Relaxed structures: CaPd3S4

In CaPd3S4, one S atom in 16 was replaced by N, P or Se. All runs used one cell of 32 atoms, in which the atoms and the lattice relaxed.

CaPd3S4 (Pm-3n), relaxed in SOGGA (VASP):
{"group": "Pm-3n", "cell": {"a": 6.562}, "sites": [["Ca", "2a", 0, 0, 0], ["Pd", "6d", 0, 0.25, 0.5], ["S", "8e", 0.25, 0.25, 0.25]]}

CaPd3S4 (Pm-3n), relaxed in r2SCAN+rVV10 (our DFT code):
{"group": "Pm-3n", "cell": {"a": 6.636}, "sites": [["Ca", "2a", 0, 0, 0], ["Pd", "6d", 0, 0.25, 0.5], ["S", "8e", 0.25, 0.25, 0.25]]}

CaPd3S4 (Pm-3n), relaxed in CAM-B3LYP (our DFT code):
{"group": "Pm-3n", "cell": {"a": 6.695}, "sites": [["Ca", "2a", 0, 0, 0], ["Pd", "6d", 0, 0.25, 0.5], ["S", "8e", 0.25, 0.25, 0.25]]}

CaPd3S4 (Pm-3n), relaxed in HSE06 (our DFT code):
{"group": "Pm-3n", "cell": {"a": 6.646}, "sites": [["Ca", "2a", 0, 0, 0], ["Pd", "6d", 0, 0.25, 0.5], ["S", "8e", 0.25, 0.25, 0.25]]}

N substituting for S in CaPd3S4 (Pm-3n), 1 in 16, spin-polarized, relaxed in r2SCAN (our DFT code):
{"group": "R32", "cell": {"a": 9.359, "c": 22.871}, "sites": [["Ca", "6c", 0, 0, 0.1255], ["Ca", "6c", 0, 0, 0.3773], ["N", "3b", 0, 0, 0.5], ["Pd", "9d", 0, 0.2524, 0], ["Pd", "9e", 0, 0.2215, 0.5], ["Pd", "18f", 0.0054, 0.7549, 0.7497], ["S", "3a", 0, 0, 0], ["S", "6c", 0, 0, 0.2512], ["S", "9d", 0, 0.5016, 0], ["S", "9e", 0, 0.4853, 0.5], ["S", "18f", 0.0025, 0.5048, 0.2496]]}

N substituting for S in CaPd3S4 (Pm-3n), 1 in 16, spin-polarized, relaxed in PBEsol (our DFT code):
{"group": "R32", "cell": {"a": 9.277, "c": 22.513}, "sites": [["Ca", "6c", 0, 0, 0.1195], ["Ca", "6c", 0, 0, 0.3738], ["N", "3a", 0, 0, 0], ["Pd", "9d", 0, 0.2204, 0], ["Pd", "9e", 0, 0.2524, 0.5], ["Pd", "18f", 0.008, 0.7565, 0.2495], ["S", "3b", 0, 0, 0.5], ["S", "6c", 0, 0, 0.2475], ["S", "9d", 0, 0.4823, 0], ["S", "9e", 0, 0.502, 0.5], ["S", "18f", 0.0004, 0.504, 0.2506]]}

N substituting for S in CaPd3S4 (Pm-3n), 1 in 16, spin-polarized, relaxed in SOGGA (VASP):
{"group": "R32", "cell": {"a": 9.244, "c": 22.381}, "sites": [["Ca", "6c", 0, 0, 0.1264], ["Ca", "6c", 0, 0, 0.3809], ["N", "3b", 0, 0, 0.5], ["Pd", "9d", 0, 0.2523, 0], ["Pd", "9e", 0, 0.2205, 0.5], ["Pd", "18f", 0.0084, 0.7569, 0.7495], ["S", "3a", 0, 0, 0], ["S", "6c", 0, 0, 0.2529], ["S", "9d", 0, 0.5019, 0], ["S", "9e", 0, 0.4817, 0.5], ["S", "18f", 0.0009, 0.5045, 0.7507]]}

N substituting for S in CaPd3S4 (Pm-3n), 1 in 16, spin-polarized, relaxed in r2SCAN+rVV10 (our DFT code):
{"group": "R32", "cell": {"a": 9.33, "c": 22.738}, "sites": [["Ca", "6c", 0, 0, 0.122], ["Ca", "6c", 0, 0, 0.3744], ["N", "3a", 0, 0, 0], ["Pd", "9d", 0, 0.2216, 0], ["Pd", "9e", 0, 0.2522, 0.5], ["Pd", "18f", 0.006, 0.7554, 0.2497], ["S", "3b", 0, 0, 0.5], ["S", "6c", 0, 0, 0.2485], ["S", "9d", 0, 0.4845, 0], ["S", "9e", 0, 0.5015, 0.5], ["S", "18f", 0.002, 0.5047, 0.7495]]}

N substituting for S in CaPd3S4 (Pm-3n), 1 in 16, spin-polarized, relaxed in CAM-B3LYP (our DFT code):
{"group": "R32", "cell": {"a": 9.378, "c": 23.152}, "sites": [["Ca", "6c", 0, 0, 0.1267], ["Ca", "6c", 0, 0, 0.3746], ["N", "3a", 0, 0, 0], ["Pd", "9d", 0, 0.2246, 0], ["Pd", "9e", 0, 0.2526, 0.5], ["Pd", "18f", 0.0037, 0.753, 0.2501], ["S", "3b", 0, 0, 0.5], ["S", "6c", 0, 0, 0.2499], ["S", "9d", 0, 0.488, 0], ["S", "9e", 0, 0.5023, 0.5], ["S", "18f", 0.0057, 0.505, 0.7499]]}

N substituting for S in CaPd3S4 (Pm-3n), 1 in 16, spin-polarized, relaxed in HSE06 (our DFT code):
{"group": "R32", "cell": {"a": 9.326, "c": 22.87}, "sites": [["Ca", "6c", 0, 0, 0.1241], ["Ca", "6c", 0, 0, 0.3748], ["N", "3a", 0, 0, 0], ["Pd", "9d", 0, 0.2234, 0], ["Pd", "9e", 0, 0.2524, 0.5], ["Pd", "18f", 0.0052, 0.7545, 0.2498], ["S", "3b", 0, 0, 0.5], ["S", "6c", 0, 0, 0.2492], ["S", "9d", 0, 0.4856, 0], ["S", "9e", 0, 0.502, 0.5], ["S", "18f", 0.0036, 0.5048, 0.7497]]}

P substituting for S in CaPd3S4 (Pm-3n), 1 in 16, spin-polarized, relaxed in r2SCAN (our DFT code):
{"group": "R32", "cell": {"a": 9.383, "c": 23.336}, "sites": [["Ca", "6c", 0, 0, 0.1322], ["Ca", "6c", 0, 0, 0.3758], ["P", "3a", 0, 0, 0], ["Pd", "9d", 0, 0.2439, 0], ["Pd", "9e", 0, 0.252, 0.5], ["Pd", "18f", 0.0036, 0.7505, 0.7494], ["S", "3b", 0, 0, 0.5], ["S", "6c", 0, 0, 0.2529], ["S", "9d", 0, 0.504, 0], ["S", "9e", 0, 0.5014, 0.5], ["S", "18f", 0.005, 0.5015, 0.7504]]}

P substituting for S in CaPd3S4 (Pm-3n), 1 in 16, spin-polarized, relaxed in PBEsol (our DFT code):
{"group": "R32", "cell": {"a": 9.286, "c": 23.076}, "sites": [["Ca", "6c", 0, 0, 0.1325], ["Ca", "6c", 0, 0, 0.376], ["P", "3a", 0, 0, 0], ["Pd", "9d", 0, 0.2452, 0], ["Pd", "9e", 0, 0.2519, 0.5], ["Pd", "18f", 0.0034, 0.7504, 0.7495], ["S", "3b", 0, 0, 0.5], ["S", "6c", 0, 0, 0.2536], ["S", "9d", 0, 0.5036, 0], ["S", "9e", 0, 0.5015, 0.5], ["S", "18f", 0.0055, 0.5017, 0.7506]]}

P substituting for S in CaPd3S4 (Pm-3n), 1 in 16, spin-polarized, relaxed in SOGGA (VASP):
{"group": "R32", "cell": {"a": 9.247, "c": 22.969}, "sites": [["Ca", "6c", 0, 0, 0.1321], ["Ca", "6c", 0, 0, 0.376], ["P", "3a", 0, 0, 0], ["Pd", "9d", 0, 0.2459, 0], ["Pd", "9e", 0, 0.2519, 0.5], ["Pd", "18f", 0.0034, 0.7505, 0.7495], ["S", "3b", 0, 0, 0.5], ["S", "6c", 0, 0, 0.2535], ["S", "9d", 0, 0.5036, 0], ["S", "9e", 0, 0.5016, 0.5], ["S", "18f", 0.0054, 0.5016, 0.7506]]}

P substituting for S in CaPd3S4 (Pm-3n), 1 in 16, spin-polarized, relaxed in r2SCAN+rVV10 (our DFT code):
{"group": "R32", "cell": {"a": 9.346, "c": 23.248}, "sites": [["Ca", "6c", 0, 0, 0.132], ["Ca", "6c", 0, 0, 0.3759], ["P", "3a", 0, 0, 0], ["Pd", "9d", 0, 0.2444, 0], ["Pd", "9e", 0, 0.2521, 0.5], ["Pd", "18f", 0.0034, 0.7504, 0.7494], ["S", "3b", 0, 0, 0.5], ["S", "6c", 0, 0, 0.253], ["S", "9d", 0, 0.5039, 0], ["S", "9e", 0, 0.5016, 0.5], ["S", "18f", 0.0049, 0.5012, 0.7504]]}

P substituting for S in CaPd3S4 (Pm-3n), 1 in 16, spin-polarized, relaxed in CAM-B3LYP (our DFT code):
{"group": "R32", "cell": {"a": 9.436, "c": 23.438}, "sites": [["Ca", "6c", 0, 0, 0.1323], ["Ca", "6c", 0, 0, 0.3759], ["P", "3a", 0, 0, 0], ["Pd", "9d", 0, 0.245, 0], ["Pd", "9e", 0, 0.2519, 0.5], ["Pd", "18f", 0.0039, 0.7505, 0.7492], ["S", "3b", 0, 0, 0.5], ["S", "6c", 0, 0, 0.2529], ["S", "9d", 0, 0.5047, 0], ["S", "9e", 0, 0.5008, 0.5], ["S", "18f", 0.0059, 0.5019, 0.7504]]}

Se substituting for S in CaPd3S4 (Pm-3n), 1 in 16, relaxed in r2SCAN (our DFT code):
{"group": "R32", "cell": {"a": 9.43, "c": 23.254}, "sites": [["Ca", "6c", 0, 0, 0.1282], ["Ca", "6c", 0, 0, 0.3753], ["Pd", "9d", 0, 0.2583, 0], ["Pd", "9e", 0, 0.2498, 0.5], ["Pd", "18f", 0.0027, 0.7499, 0.7498], ["S", "3b", 0, 0, 0.5], ["S", "6c", 0, 0, 0.2513], ["S", "9d", 0, 0.5066, 0], ["S", "9e", 0, 0.5002, 0.5], ["S", "18f", 0.0002, 0.498, 0.7502], ["Se", "3a", 0, 0, 0]]}

Se substituting for S in CaPd3S4 (Pm-3n), 1 in 16, relaxed in PBEsol (our DFT code):
{"group": "R32", "cell": {"a": 9.328, "c": 23.018}, "sites": [["Ca", "6c", 0, 0, 0.1284], ["Ca", "6c", 0, 0, 0.3754], ["Pd", "9d", 0, 0.259, 0], ["Pd", "9e", 0, 0.2497, 0.5], ["Pd", "18f", 0.0033, 0.7501, 0.7497], ["S", "3b", 0, 0, 0.5], ["S", "6c", 0, 0, 0.2515], ["S", "9d", 0, 0.5073, 0], ["S", "9e", 0, 0.5, 0.5], ["S", "18f", 0.0008, 0.4982, 0.7503], ["Se", "3a", 0, 0, 0]]}

Se substituting for S in CaPd3S4 (Pm-3n), 1 in 16, relaxed in SOGGA (VASP):
{"group": "R32", "cell": {"a": 9.285, "c": 22.929}, "sites": [["Ca", "6c", 0, 0, 0.1284], ["Ca", "6c", 0, 0, 0.3755], ["Pd", "9d", 0, 0.2593, 0], ["Pd", "9e", 0, 0.2497, 0.5], ["Pd", "18f", 0.0035, 0.7502, 0.7497], ["S", "3b", 0, 0, 0.5], ["S", "6c", 0, 0, 0.2516], ["S", "9d", 0, 0.5077, 0], ["S", "9e", 0, 0.5001, 0.5], ["S", "18f", 0.001, 0.4982, 0.7503], ["Se", "3a", 0, 0, 0]]}

Se substituting for S in CaPd3S4 (Pm-3n), 1 in 16, relaxed in r2SCAN+rVV10 (our DFT code):
{"group": "R32", "cell": {"a": 9.39, "c": 23.172}, "sites": [["Ca", "6c", 0, 0, 0.1281], ["Ca", "6c", 0, 0, 0.3753], ["Pd", "9d", 0, 0.2584, 0], ["Pd", "9e", 0, 0.2499, 0.5], ["Pd", "18f", 0.0028, 0.7499, 0.7498], ["S", "3b", 0, 0, 0.5], ["S", "6c", 0, 0, 0.2513], ["S", "9d", 0, 0.5068, 0], ["S", "9e", 0, 0.5003, 0.5], ["S", "18f", 0.0003, 0.498, 0.7502], ["Se", "3a", 0, 0, 0]]}

Se substituting for S in CaPd3S4 (Pm-3n), 1 in 16, relaxed in CAM-B3LYP (our DFT code):
{"group": "R32", "cell": {"a": 9.487, "c": 23.328}, "sites": [["Ca", "6c", 0, 0, 0.1274], ["Ca", "6c", 0, 0, 0.3757], ["Pd", "9d", 0, 0.2573, 0], ["Pd", "9e", 0, 0.2497, 0.5], ["Pd", "18f", 0.0022, 0.7499, 0.7498], ["S", "3b", 0, 0, 0.5], ["S", "6c", 0, 0, 0.2512], ["S", "9d", 0, 0.5056, 0], ["S", "9e", 0, 0.4999, 0.5], ["S", "18f", 0.0005, 0.4986, 0.2498], ["Se", "3a", 0, 0, 0]]}

Se substituting for S in CaPd3S4 (Pm-3n), 1 in 16, relaxed in HSE06 (our DFT code):
{"group": "R32", "cell": {"a": 9.408, "c": 23.194}, "sites": [["Ca", "6c", 0, 0, 0.1281], ["Ca", "6c", 0, 0, 0.3753], ["Pd", "9d", 0, 0.258, 0], ["Pd", "9e", 0, 0.2499, 0.5], ["Pd", "18f", 0.0027, 0.7499, 0.7498], ["S", "3b", 0, 0, 0.5], ["S", "6c", 0, 0, 0.2513], ["S", "9d", 0, 0.5065, 0], ["S", "9e", 0, 0.5001, 0.5], ["S", "18f", 0.0002, 0.4981, 0.7502], ["Se", "3a", 0, 0, 0]]}
